Relaxed structures: CuNbVO6

In CuNbVO6, every Cu atom was replaced by Mn, Fe, Co or Ni. Each began in the structure of CuNbVO6, and the atoms and the lattice relaxed within its symmetry.

CuNbVO6 (P1), spin-polarized, relaxed in BEEF-vdW (VASP):
9
Lattice="3.7685 -0.0633 0.0147 1.3268 4.9476 -0.0867 0.5709 1.3902 6.8515" pbc="T T T"
Cu 3.761 -0.05 0.044
O 3.82 3.599 0.776
O 3.74 1.013 1.682
V 3.767 2.626 2.13
O 1.891 2.846 2.63
O 3.779 3.393 4.018
Nb 1.898 3.633 4.621
O 1.89 5.368 5.128
O 1.889 2.606 6.104

MnNbVO6 (P1), spin-polarized, relaxed in HSE06 (our DFT code):
9
Lattice="3.6518 0.1707 -0.186 1.5903 5.165 -0.1917 0.2837 1.4146 6.9971" pbc="T T T"
Mn 0.009 0.012 0.021
O 3.508 4.168 0.688
O 3.664 1.595 1.373
V 3.622 3.107 1.941
O 1.812 3.236 2.553
O 3.708 3.444 3.933
Nb 1.901 3.632 4.652
O 1.854 5.291 5.254
O 2.024 2.516 6.063

FeNbVO6 (P1), spin-polarized, relaxed in BEEF-vdW (VASP):
9
Lattice="3.7192 0.1447 -0.1646 1.6078 4.9034 0.2185 0.2678 1.8808 6.3559" pbc="T T T"
Fe 3.335 0.166 -0.115
O 3.732 3.567 0.745
O 3.792 0.963 1.64
V 3.784 2.627 2.126
O 1.91 2.744 2.706
O 3.75 4.163 3.558
Nb 1.912 4.307 4.236
O 1.833 6.046 4.872
O 2.051 3.276 5.709

CoNbVO6 (P1), spin-polarized, relaxed in HSE06 (our DFT code):
9
Lattice="3.5909 0.1644 -0.1827 1.57 4.8036 0.2031 0.2734 1.8466 6.565" pbc="T T T"
Co 3.575 0.221 -0.16
O 3.487 3.624 0.774
O 3.642 1.109 1.626
V 3.595 2.692 2.101
O 1.819 2.756 2.75
O 3.608 4.052 3.658
Nb 1.842 4.111 4.448
O 1.792 5.794 5.059
O 1.968 3.062 5.903

NiNbVO6 (P1), spin-polarized, relaxed in BEEF-vdW (VASP):
9
Lattice="3.6324 0.1549 -0.1784 1.563 4.8617 0.3155 0.2922 2.0235 6.404" pbc="T T T"
Ni 3.432 0.202 -0.141
O 3.609 3.627 0.787
O 3.693 1.033 1.655
V 3.697 2.668 2.155
O 1.862 2.771 2.774
O 3.651 4.236 3.607
Nb 1.86 4.382 4.351
O 1.776 6.092 4.98
O 2.004 3.303 5.818

NiNbVO6 (P1), spin-polarized, relaxed in HSE06 (our DFT code):
9
Lattice="3.5878 0.1569 -0.1739 1.5517 4.7828 0.3423 0.293 2.0337 6.3144" pbc="T T T"
Ni 3.484 0.226 -0.152
O 3.546 3.566 0.816
O 3.655 1.041 1.669
V 3.632 2.645 2.153
O 1.838 2.758 2.746
O 3.606 4.174 3.567
Nb 1.832 4.338 4.293
O 1.768 6.029 4.918
O 1.957 3.273 5.748

MnNbVO6 (P1), held on the lattice of CuNbVO6, spin-polarized, relaxed in PBEsol (our DFT code):
9
Lattice="3.7128 -0.0455 -0.0039 1.3284 4.8013 -0.0454 0.5363 1.4125 6.6659" pbc="T T T"
Mn 1.557 4.636 0.122
O 3.6 3.626 0.658
O 3.658 0.993 1.666
V 3.667 2.611 2.049
O 1.81 2.915 2.483
O 3.687 3.262 3.92
Nb 1.838 3.556 4.5
O 1.899 5.284 5.003
O 1.921 2.592 6.019

MnNbVO6 (P1), held on the lattice of CuNbVO6, spin-polarized, relaxed in BEEF-vdW (VASP):
9
Lattice="3.7677 -0.0614 0.0135 1.329 4.9428 -0.0801 0.5694 1.3986 6.8467" pbc="T T T"
Mn 1.639 4.75 0.101
O 3.643 3.696 0.716
O 3.701 1.062 1.715
V 3.71 2.681 2.111
O 1.828 2.98 2.543
O 3.735 3.314 4.016
Nb 1.859 3.608 4.605
O 1.927 5.333 5.112
O 1.952 2.638 6.12

MnNbVO6 (P1), held on the lattice of CuNbVO6, spin-polarized, relaxed in HSE06 (our DFT code):
9
Lattice="3.7223 -0.0652 0.0133 1.3082 4.9853 -0.1901 0.5593 1.2587 6.8375" pbc="T T T"
Mn 1.414 4.877 -0.038
O 3.661 3.937 0.685
O 3.72 1.176 1.521
V 3.721 2.753 2.034
O 1.851 3.17 2.49
O 3.714 3.041 4.021
Nb 1.863 3.397 4.551
O 1.889 5.058 5.216
O 1.833 2.292 5.973
